Relaxed structures: Ni5CuAl4

In Ni5CuAl4, every Ni atom was replaced by Ti, Rh or Ir. Each began in the structure of Ni5CuAl4, and the atoms and the lattice relaxed within its symmetry.

Ti5CuAl4 (P4/mmm), relaxed in N12 (VASP):
{"group": "P4/mmm", "cell": {"a": 2.801, "c": 19.769}, "sites": [["Al", "2h", 0.5, 0.5, 0.1032], ["Al", "2h", 0.5, 0.5, 0.3081], ["Cu", "1d", 0.5, 0.5, 0.5], ["Ti", "1a", 0, 0, 0], ["Ti", "2g", 0, 0, 0.2065], ["Ti", "2g", 0, 0, 0.4087]]}

Ir5CuAl4 (P4/mmm), relaxed in N12 (VASP):
{"group": "P4/mmm", "cell": {"a": 2.977, "c": 14.917}, "sites": [["Al", "2h", 0.5, 0.5, 0.1017], ["Al", "2h", 0.5, 0.5, 0.3058], ["Cu", "1d", 0.5, 0.5, 0.5], ["Ir", "1a", 0, 0, 0], ["Ir", "2g", 0, 0, 0.1988], ["Ir", "2g", 0, 0, 0.3977]]}

Ir5CuAl4 (P4/mmm), held on the lattice of Ni5CuAl4, relaxed in r2SCAN (our DFT code):
{"group": "P4/mmm", "cell": {"a": 2.873, "c": 13.995}, "sites": [["Al", "2h", 0.5, 0.5, 0.1018], ["Al", "2h", 0.5, 0.5, 0.3059], ["Cu", "1d", 0.5, 0.5, 0.5], ["Ir", "1a", 0, 0, 0], ["Ir", "2g", 0, 0, 0.2003], ["Ir", "2g", 0, 0, 0.3999]]}

Ir5CuAl4 (P4/mmm), held on the lattice of Ni5CuAl4, relaxed in PBEsol (our DFT code):
{"group": "P4/mmm", "cell": {"a": 2.874, "c": 13.947}, "sites": [["Al", "2h", 0.5, 0.5, 0.1019], ["Al", "2h", 0.5, 0.5, 0.306], ["Cu", "1d", 0.5, 0.5, 0.5], ["Ir", "1a", 0, 0, 0], ["Ir", "2g", 0, 0, 0.2005], ["Ir", "2g", 0, 0, 0.4004]]}

Ir5CuAl4 (P4/mmm), held on the lattice of Ni5CuAl4, relaxed in N12 (VASP):
{"group": "P4/mmm", "cell": {"a": 2.85, "c": 14.077}, "sites": [["Al", "2h", 0.5, 0.5, 0.1017], ["Al", "2h", 0.5, 0.5, 0.3056], ["Cu", "1d", 0.5, 0.5, 0.5], ["Ir", "1a", 0, 0, 0], ["Ir", "2g", 0, 0, 0.1999], ["Ir", "2g", 0, 0, 0.3993]]}
